Relaxed structures: WMo6

Films of WMo6 with (110) faces were cut to different thicknesses. Each has the bulk's composition, and bare surfaces. Indices refer to the conventional cell of the ordered crystal (C2/m). On the cubic axes of the simpler crystal in which Mo and W aren't told apart, (110) is of the type {431}. The in-plane lattice was held at the bulk's, and all atoms relaxed.

WMo6 (C2/m), relaxed in PBEsol (VASP):
{"group": "C2/m", "cell": {"a": 18.016, "b": 4.437, "c": 2.711, "beta": 95.76}, "sites": [["Mo", "4i", 0.0716, 0, 0.2126], ["Mo", "4i", 0.1431, 0.5, 0.9287], ["Mo", "4i", 0.2144, 0, 0.6429], ["W", "2d", 0, 0.5, 0.5]]}

The (110) surface of WMo6 (C2/m), 4.3 Å film, relaxed in PBEsol (VASP):
7
Lattice="2.7113 0 0 -0.9042 9.2328 0 0 0 16.6904" pbc="T T F"
Mo 0.322 1.237 6.771
Mo 1.298 3.686 7.262
Mo -0.43 6.238 7.726
W 0.451 8.7 8.345
Mo 2.237 1.929 8.964
Mo 0.509 4.481 9.429
Mo 1.485 6.93 9.919

The (110) surface of WMo6 (C2/m), 8.6 Å film, relaxed in PBEsol (VASP):
14
Lattice="2.7113 0 0 -0.9042 9.2328 0 0 0 20.9976" pbc="T T F"
Mo 0.421 1.32 6.706
Mo 1.291 3.746 7.215
Mo -0.439 6.215 7.793
W 0.462 8.672 8.305
Mo 2.284 1.94 8.978
Mo 0.449 4.44 9.547
Mo 1.367 6.942 10.193
Mo 0.44 0.158 10.804
Mo 1.358 2.661 11.45
Mo -0.477 5.16 12.02
W 0.441 7.661 12.692
Mo 2.246 0.885 13.204
Mo 0.516 3.354 13.783
Mo 1.386 5.78 14.292

The (110) surface of WMo6 (C2/m), 12.9 Å film, relaxed in PBEsol (VASP):
21
Lattice="2.7113 0 0 -0.9042 9.2328 0 0 0 25.3047" pbc="T T F"
Mo 0.416 1.31 6.698
Mo 1.312 3.731 7.23
Mo -0.476 6.214 7.806
W 0.449 8.677 8.306
Mo 2.27 1.95 8.965
Mo 0.446 4.442 9.569
Mo 1.379 6.93 10.18
Mo 0.461 0.172 10.797
Mo 1.346 2.668 11.44
Mo -0.455 5.155 12.03
W 0.451 7.633 12.652
Mo 2.262 0.879 13.275
Mo 0.461 3.366 13.865
Mo 1.346 5.862 14.508
Mo -0.477 8.337 15.124
Mo 1.361 1.592 15.736
Mo 2.249 4.084 16.339
W 0.453 6.59 16.999
Mo 1.378 9.053 17.499
Mo 0.495 2.303 18.075
Mo 1.392 4.724 18.607
